Relaxed structures: ZnTe

The amount of Cd in ZnTe was varied, by putting it in place of one Zn atom in cells of 54, 32 and 16 atoms. In each cell the atoms and the lattice relaxed.

Cd substituting for Zn in ZnTe (F-43m), 3.7% Cd, relaxed in HSE06 (our DFT code):
{"group": "F-43m", "cell": {"a": 18.487}, "sites": [["Cd", "4c", 0.25, 0.25, 0.25], ["Te", "4a", 0, 0, 0], ["Te", "16e", 0.1627, 0.1627, 0.3373], ["Te", "16e", 0.1667, 0.1667, 0.6667], ["Te", "24f", 0, 0, 0.3336], ["Te", "48h", 0, 0.1666, 0.8334], ["Zn", "16e", 0.0833, 0.0833, 0.9167], ["Zn", "16e", 0.0834, 0.0834, 0.5834], ["Zn", "24g", 0.0833, 0.25, 0.75], ["Zn", "48h", 0.0824, 0.0824, 0.2498]]}

Cd substituting for Zn in ZnTe (F-43m), 3.7% Cd, relaxed in PBEsol (our DFT code):
{"group": "F-43m", "cell": {"a": 18.249}, "sites": [["Cd", "4d", 0.25, 0.25, 0.75], ["Te", "4a", 0, 0, 0], ["Te", "16e", 0.1625, 0.1625, 0.6625], ["Te", "16e", 0.1667, 0.1667, 0.3333], ["Te", "24f", 0, 0, 0.3336], ["Te", "48h", 0, 0.1666, 0.1666], ["Zn", "16e", 0.0833, 0.0833, 0.0833], ["Zn", "16e", 0.0834, 0.0834, 0.4166], ["Zn", "24g", 0.0833, 0.25, 0.25], ["Zn", "48h", 0.0823, 0.0823, 0.7503]]}

Cd substituting for Zn in ZnTe (F-43m), 3.7% Cd, relaxed in r2SCAN (our DFT code):
{"group": "F-43m", "cell": {"a": 18.394}, "sites": [["Cd", "4d", 0.25, 0.25, 0.75], ["Te", "4a", 0, 0, 0], ["Te", "16e", 0.1625, 0.1625, 0.6625], ["Te", "16e", 0.1667, 0.1667, 0.3333], ["Te", "24f", 0, 0, 0.3336], ["Te", "48h", 0, 0.1666, 0.1666], ["Zn", "16e", 0.0833, 0.0833, 0.0833], ["Zn", "16e", 0.0834, 0.0834, 0.4166], ["Zn", "24g", 0.0833, 0.25, 0.25], ["Zn", "48h", 0.0823, 0.0823, 0.7503]]}

Cd substituting for Zn in ZnTe (F-43m), 6.25% Cd, relaxed in HSE06 (our DFT code):
{"group": "I-43m", "cell": {"a": 12.342}, "sites": [["Cd", "2a", 0, 0, 0], ["Te", "8c", 0.1312, 0.1312, 0.8688], ["Te", "24g", 0.124, 0.124, 0.3746], ["Zn", "6b", 0, 0, 0.5], ["Zn", "24g", 0.0001, 0.252, 0.748]]}

Cd substituting for Zn in ZnTe (F-43m), 6.25% Cd, relaxed in PBEsol (our DFT code):
{"group": "I-43m", "cell": {"a": 12.183}, "sites": [["Cd", "2a", 0, 0, 0], ["Te", "8c", 0.1315, 0.1315, 0.8685], ["Te", "24g", 0.124, 0.124, 0.3746], ["Zn", "6b", 0, 0, 0.5], ["Zn", "24g", 0, 0.2521, 0.2521]]}

Cd substituting for Zn in ZnTe (F-43m), 6.25% Cd, relaxed in r2SCAN (our DFT code):
{"group": "I-43m", "cell": {"a": 12.282}, "sites": [["Cd", "2a", 0, 0, 0], ["Te", "8c", 0.1317, 0.1317, 0.8683], ["Te", "24g", 0.1239, 0.1239, 0.3746], ["Zn", "6b", 0, 0, 0.5], ["Zn", "24g", 0.0001, 0.2521, 0.7479]]}

Cd substituting for Zn in ZnTe (F-43m), 12.5% Cd, relaxed in HSE06 (our DFT code):
{"group": "F-43m", "cell": {"a": 12.399}, "sites": [["Cd", "4b", 0, 0, 0.5], ["Te", "16e", 0.125, 0.125, 0.125], ["Te", "16e", 0.1296, 0.1296, 0.6296], ["Zn", "4a", 0, 0, 0], ["Zn", "24g", 0.0007, 0.25, 0.25]]}

Cd substituting for Zn in ZnTe (F-43m), 12.5% Cd, relaxed in PBEsol (our DFT code):
{"group": "F-43m", "cell": {"a": 12.24}, "sites": [["Cd", "4d", 0.25, 0.25, 0.75], ["Te", "16e", 0.1201, 0.1201, 0.8799], ["Te", "16e", 0.125, 0.125, 0.375], ["Zn", "4c", 0.25, 0.25, 0.25], ["Zn", "24f", 0, 0, 0.2509]]}

Cd substituting for Zn in ZnTe (F-43m), 12.5% Cd, relaxed in r2SCAN (our DFT code):
{"group": "F-43m", "cell": {"a": 12.342}, "sites": [["Cd", "4b", 0, 0, 0.5], ["Te", "16e", 0.125, 0.125, 0.125], ["Te", "16e", 0.1299, 0.1299, 0.6299], ["Zn", "4a", 0, 0, 0], ["Zn", "24g", 0.0007, 0.25, 0.25]]}

Cd substituting for Zn in ZnTe (F-43m), 12.5% Cd, relaxed in LDA (GPAW):
{"group": "F-43m", "cell": {"a": 12.06}, "sites": [["Cd", "4b", 0, 0, 0.5], ["Te", "16e", 0.125, 0.125, 0.125], ["Te", "16e", 0.1299, 0.1299, 0.6299], ["Zn", "4a", 0, 0, 0], ["Zn", "24g", 0.0009, 0.25, 0.25]]}

Cd substituting for Zn in ZnTe (F-43m), 12.5% Cd, relaxed in r2SCAN+SOC (our DFT code):
{"group": "F-43m", "cell": {"a": 12.344}, "sites": [["Cd", "4b", 0, 0, 0.5], ["Te", "16e", 0.125, 0.125, 0.125], ["Te", "16e", 0.1299, 0.1299, 0.6299], ["Zn", "4a", 0, 0, 0], ["Zn", "24g", 0.0007, 0.25, 0.25]]}
